Relaxed structures: Hf2PdSi2

Films of Hf2PdSi2 with (100) faces were cut to different thicknesses. Each has the bulk's composition, and bare surfaces. Indices refer to the conventional cell of the ordered crystal (Immm). The in-plane lattice was held at the bulk's, and all atoms relaxed.

The (100) surface of Hf2PdSi2 (Immm), 3.8 Å film, relaxed in r2SCAN:
10
Lattice="5.3696 0 0 0 8.0894 0 0 0 14.8892" pbc="T T F"
Pd 0 0 6.35
Si 1.369 4.045 6.473
Si 4.001 4.045 6.473
Hf 2.685 1.613 6.798
Hf 2.685 6.476 6.798
Hf 0 2.431 8.091
Hf 0 5.658 8.091
Si 1.316 0 8.416
Si 4.053 0 8.416
Pd 2.685 4.045 8.539

The (100) surface of Hf2PdSi2 (Immm), 3.8 Å film, relaxed in PBEsol:
10
Lattice="5.3415 0 0 0 8.0444 0 0 0 14.8892" pbc="T T F"
Pd 0 0 6.404
Si 1.332 4.022 6.434
Si 4.009 4.022 6.434
Hf 2.671 1.616 6.811
Hf 2.671 6.428 6.811
Hf 0 2.406 8.078
Hf 0 5.638 8.078
Si 1.338 0 8.455
Si 4.003 0 8.455
Pd 2.671 4.022 8.485

The (100) surface of Hf2PdSi2 (Immm), 5.7 Å film, relaxed in r2SCAN:
15
Lattice="5.3696 0 0 0 8.0894 0 0 0 16.7784" pbc="T T F"
Si 1.214 4.045 6.446
Si 4.155 4.045 6.446
Pd 0 0 6.542
Hf 2.685 1.708 6.681
Hf 2.685 6.381 6.681
Si 1.509 0 8.389
Si 3.861 0 8.389
Hf 0 2.421 8.389
Pd 2.685 4.045 8.389
Hf 0 5.668 8.389
Hf 2.685 1.708 10.097
Hf 2.685 6.381 10.097
Pd 0 0 10.236
Si 1.214 4.045 10.333
Si 4.155 4.045 10.333

The (100) surface of Hf2PdSi2 (Immm), 5.7 Å film, relaxed in PBEsol:
15
Lattice="5.3415 0 0 0 8.0444 0 0 0 16.7784" pbc="T T F"
Pd 0 0 6.544
Si 1.215 4.022 6.451
Si 4.126 4.022 6.451
Hf 2.671 1.684 6.683
Hf 2.671 6.36 6.683
Si 1.494 0 8.389
Si 3.847 0 8.389
Hf 0 2.404 8.389
Pd 2.671 4.022 8.389
Hf 0 5.641 8.389
Hf 2.671 1.684 10.096
Hf 2.671 6.36 10.096
Pd 0 0 10.234
Si 1.215 4.022 10.327
Si 4.126 4.022 10.327

The (100) surface of Hf2PdSi2 (Immm), 7.6 Å film, relaxed in r2SCAN:
20
Lattice="5.3696 0 0 0 8.0894 0 0 0 18.6675" pbc="T T F"
Pd 0 0 6.448
Si 1.242 4.045 6.49
Si 4.128 4.045 6.49
Hf 2.685 1.716 6.654
Hf 2.685 6.373 6.654
Si 1.5 0 8.329
Si 3.869 0 8.329
Hf 0 2.407 8.378
Hf 0 5.683 8.378
Pd 2.685 4.045 8.503
Pd 0 0 10.165
Hf 2.685 1.638 10.289
Si 1.184 4.045 10.339
Si 4.185 4.045 10.339
Hf 2.685 6.451 10.289
Hf 0 2.329 12.014
Hf 0 5.761 12.014
Si 1.443 0 12.177
Si 3.927 0 12.177
Pd 2.685 4.045 12.22

The (100) surface of Hf2PdSi2 (Immm), 7.6 Å film, relaxed in PBEsol:
20
Lattice="5.3415 0 0 0 8.0444 0 0 0 18.6675" pbc="T T F"
Pd 0 0 6.466
Si 1.245 4.022 6.488
Si 4.097 4.022 6.488
Hf 2.671 1.685 6.655
Hf 2.671 6.359 6.655
Si 1.492 0 8.35
Si 3.85 0 8.35
Hf 0 2.388 8.366
Hf 0 5.656 8.366
Pd 2.671 4.022 8.491
Pd 0 0 10.176
Hf 2.671 1.634 10.302
Si 1.179 4.022 10.317
Si 4.162 4.022 10.317
Hf 2.671 6.41 10.302
Hf 0 2.337 12.012
Hf 0 5.707 12.012
Si 1.426 0 12.18
Si 3.916 0 12.18
Pd 2.671 4.022 12.201
